Relaxed structures: Cr3Si

In Cr3Si, one Si atom in 8 was replaced by Ga, Ge or As. All runs used one cell of 32 atoms, in which the atoms and the lattice relaxed.

Ga substituting for Si in Cr3Si (Pm-3n), 1 in 8, relaxed in PBEsol:
{"group": "Im-3", "cell": {"a": 8.948}, "sites": [["Cr", "24g", 0, 0.2502, 0.3746], ["Cr", "24g", 0, 0.2525, 0.1262], ["Ga", "2a", 0, 0, 0], ["Si", "6b", 0, 0, 0.5], ["Si", "8c", 0.25, 0.25, 0.25]]}

Ga substituting for Si in Cr3Si (Pm-3n), 1 in 8, relaxed in r2SCAN+rVV10:
{"group": "Im-3", "cell": {"a": 8.96}, "sites": [["Cr", "24g", 0, 0.2502, 0.3746], ["Cr", "24g", 0, 0.2524, 0.1262], ["Ga", "2a", 0, 0, 0], ["Si", "6b", 0, 0, 0.5], ["Si", "8c", 0.25, 0.25, 0.25]]}

Ge substituting for Si in Cr3Si (Pm-3n), 1 in 8, relaxed in PBEsol:
{"group": "Im-3", "cell": {"a": 8.947}, "sites": [["Cr", "24g", 0, 0.2503, 0.3749], ["Cr", "24g", 0, 0.2522, 0.1261], ["Ge", "2a", 0, 0, 0], ["Si", "6b", 0, 0, 0.5], ["Si", "8c", 0.25, 0.25, 0.25]]}

Ge substituting for Si in Cr3Si (Pm-3n), 1 in 8, relaxed in r2SCAN+rVV10:
{"group": "Im-3", "cell": {"a": 8.959}, "sites": [["Cr", "24g", 0, 0.2503, 0.3749], ["Cr", "24g", 0, 0.2522, 0.1261], ["Ge", "2a", 0, 0, 0], ["Si", "6b", 0, 0, 0.5], ["Si", "8c", 0.25, 0.25, 0.25]]}

As substituting for Si in Cr3Si (Pm-3n), 1 in 8, relaxed in PBEsol:
{"group": "Im-3", "cell": {"a": 8.945}, "sites": [["As", "2a", 0, 0, 0], ["Cr", "24g", 0, 0.2504, 0.3751], ["Cr", "24g", 0, 0.2519, 0.1261], ["Si", "6b", 0, 0, 0.5], ["Si", "8c", 0.25, 0.25, 0.25]]}

As substituting for Si in Cr3Si (Pm-3n), 1 in 8, relaxed in r2SCAN+rVV10:
{"group": "Im-3", "cell": {"a": 8.957}, "sites": [["As", "2a", 0, 0, 0], ["Cr", "24g", 0, 0.2504, 0.3751], ["Cr", "24g", 0, 0.252, 0.1261], ["Si", "6b", 0, 0, 0.5], ["Si", "8c", 0.25, 0.25, 0.25]]}
